Relaxed structures: Sn3Ge2

In Sn3Ge2, a fraction x of the Ge atoms was replaced by Si. Every composition used one cell of 10 atoms with 4 of these sites, and the atoms and the lattice relaxed.

Sn3Ge2 (R3m), relaxed in PBEsol (VASP):
{"group": "R3m", "cell": {"a": 4.397, "c": 53.462}, "sites": [["Ge", "3a", 0, 0, 0.0997], ["Ge", "3a", 0, 0, 0.3028], ["Ge", "3a", 0, 0, 0.3489], ["Ge", "3a", 0, 0, 0.498], ["Sn", "3a", 0, 0, 0.1493], ["Sn", "3a", 0, 0, 0.5474], ["Sn", "3a", 0, 0, 0.6978], ["Sn", "3a", 0, 0, 0.7508], ["Sn", "3a", 0, 0, 0.9012], ["Sn", "3a", 0, 0, 0.954]]}

Sn6SiGe3 (R3m), relaxed in r2SCAN (VASP):
{"group": "R3m", "cell": {"a": 4.388, "c": 53.535}, "sites": [["Ge", "3a", 0, 0, 0.0996], ["Ge", "3a", 0, 0, 0.3479], ["Ge", "3a", 0, 0, 0.4984], ["Si", "3a", 0, 0, 0.303], ["Sn", "3a", 0, 0, 0.1492], ["Sn", "3a", 0, 0, 0.5477], ["Sn", "3a", 0, 0, 0.6972], ["Sn", "3a", 0, 0, 0.7504], ["Sn", "3a", 0, 0, 0.9018], ["Sn", "3a", 0, 0, 0.9548]]}

Sn6SiGe3 (R3m), relaxed in PBEsol (VASP):
{"group": "R3m", "cell": {"a": 4.377, "c": 53.263}, "sites": [["Ge", "3a", 0, 0, 0.5018], ["Ge", "3a", 0, 0, 0.652], ["Ge", "3a", 0, 0, 0.9005], ["Si", "3a", 0, 0, 0.6971], ["Sn", "3a", 0, 0, 0.0451], ["Sn", "3a", 0, 0, 0.0981], ["Sn", "3a", 0, 0, 0.2496], ["Sn", "3a", 0, 0, 0.3028], ["Sn", "3a", 0, 0, 0.4523], ["Sn", "3a", 0, 0, 0.8507]]}

Sn3SiGe (R3m), relaxed in r2SCAN (VASP):
{"group": "R3m", "cell": {"a": 4.365, "c": 53.423}, "sites": [["Ge", "3a", 0, 0, 0.6965], ["Ge", "3a", 0, 0, 0.9], ["Si", "3a", 0, 0, 0.5015], ["Si", "3a", 0, 0, 0.6515], ["Sn", "3a", 0, 0, 0.0459], ["Sn", "3a", 0, 0, 0.0988], ["Sn", "3a", 0, 0, 0.2496], ["Sn", "3a", 0, 0, 0.3029], ["Sn", "3a", 0, 0, 0.453], ["Sn", "3a", 0, 0, 0.8503]]}

Sn3SiGe (R3m), relaxed in PBEsol (VASP):
{"group": "R3m", "cell": {"a": 4.357, "c": 53.113}, "sites": [["Ge", "3a", 0, 0, 0.6965], ["Ge", "3a", 0, 0, 0.9002], ["Si", "3a", 0, 0, 0.502], ["Si", "3a", 0, 0, 0.6512], ["Sn", "3a", 0, 0, 0.0457], ["Sn", "3a", 0, 0, 0.0987], ["Sn", "3a", 0, 0, 0.2494], ["Sn", "3a", 0, 0, 0.3028], ["Sn", "3a", 0, 0, 0.4533], ["Sn", "3a", 0, 0, 0.8502]]}

Sn6Si3Ge (R3m), relaxed in r2SCAN (VASP):
{"group": "R3m", "cell": {"a": 4.348, "c": 53.217}, "sites": [["Ge", "3a", 0, 0, 0.6518], ["Si", "3a", 0, 0, 0.5019], ["Si", "3a", 0, 0, 0.697], ["Si", "3a", 0, 0, 0.8999], ["Sn", "3a", 0, 0, 0.0456], ["Sn", "3a", 0, 0, 0.0988], ["Sn", "3a", 0, 0, 0.2488], ["Sn", "3a", 0, 0, 0.3022], ["Sn", "3a", 0, 0, 0.4532], ["Sn", "3a", 0, 0, 0.8508]]}

Sn6Si3Ge (R3m), relaxed in PBEsol (VASP):
{"group": "R3m", "cell": {"a": 4.338, "c": 52.949}, "sites": [["Ge", "3a", 0, 0, 0.6517], ["Si", "3a", 0, 0, 0.5023], ["Si", "3a", 0, 0, 0.697], ["Si", "3a", 0, 0, 0.9], ["Sn", "3a", 0, 0, 0.0454], ["Sn", "3a", 0, 0, 0.0986], ["Sn", "3a", 0, 0, 0.2486], ["Sn", "3a", 0, 0, 0.3021], ["Sn", "3a", 0, 0, 0.4535], ["Sn", "3a", 0, 0, 0.8508]]}

Sn3Si2 (R3m), relaxed in r2SCAN (VASP):
{"group": "R3m", "cell": {"a": 4.331, "c": 52.993}, "sites": [["Si", "3a", 0, 0, 0.5019], ["Si", "3a", 0, 0, 0.6519], ["Si", "3a", 0, 0, 0.6962], ["Si", "3a", 0, 0, 0.9002], ["Sn", "3a", 0, 0, 0.0451], ["Sn", "3a", 0, 0, 0.0984], ["Sn", "3a", 0, 0, 0.2493], ["Sn", "3a", 0, 0, 0.303], ["Sn", "3a", 0, 0, 0.453], ["Sn", "3a", 0, 0, 0.851]]}
